Computed properties of VReS2Se2 (P3m1)

This crystal was modelled from MoReS2Se2 (P3m1; itself made from MoS2 by substitution) by replacing Mo by V.

Method
We optimised the atoms and lattice with plane-wave PBE+D3(BJ), keeping the symmetry.

Computing times, on virtual CPUs of a shared Intel Xeon (Granite Rapids) server
Method | k-points | One run
PBE+D3(BJ) | 13×13×3 | 1.7 min on 2 CPUs
One run is the wall time to compute the 6-atom cell from scratch, at fixed geometry with those k-points, plus any analysis of its bands, orbitals and charges, which differs between methods.

The density of states is a broadened average over interpolated bands, and can be 20% or more from the value at the Fermi level itself. The formation energy's elemental references include the S8 molecule. The spins were started parallel, and another order may lie lower.

Structure
The crystal is trigonal (P3m1). Its primitive cell in fractional coordinates:
a, b, c = 3.201, 3.201, 11.836 Å; α, β, γ = 90°, 90°, 120°
S 0 0 0.6201
S 0.6667 0.3333 0.3875
Se 0 0 0.8775
Se 0.6667 0.3333 0.1137
V 0.6667 0.3333 0.7399
Re 0 0 0.2614

Properties
Property | PBE+D3(BJ)
Formation energy (eV/atom) | −0.575
Spin moment per atom (μB) | 0.04
Volume per atom (Å³) | 17.51
Density of states at E_F (states/eV per atom) | 0.90

It has no band gap in PBE+D3(BJ), and the states at the Fermi level are mainly V d and Re d.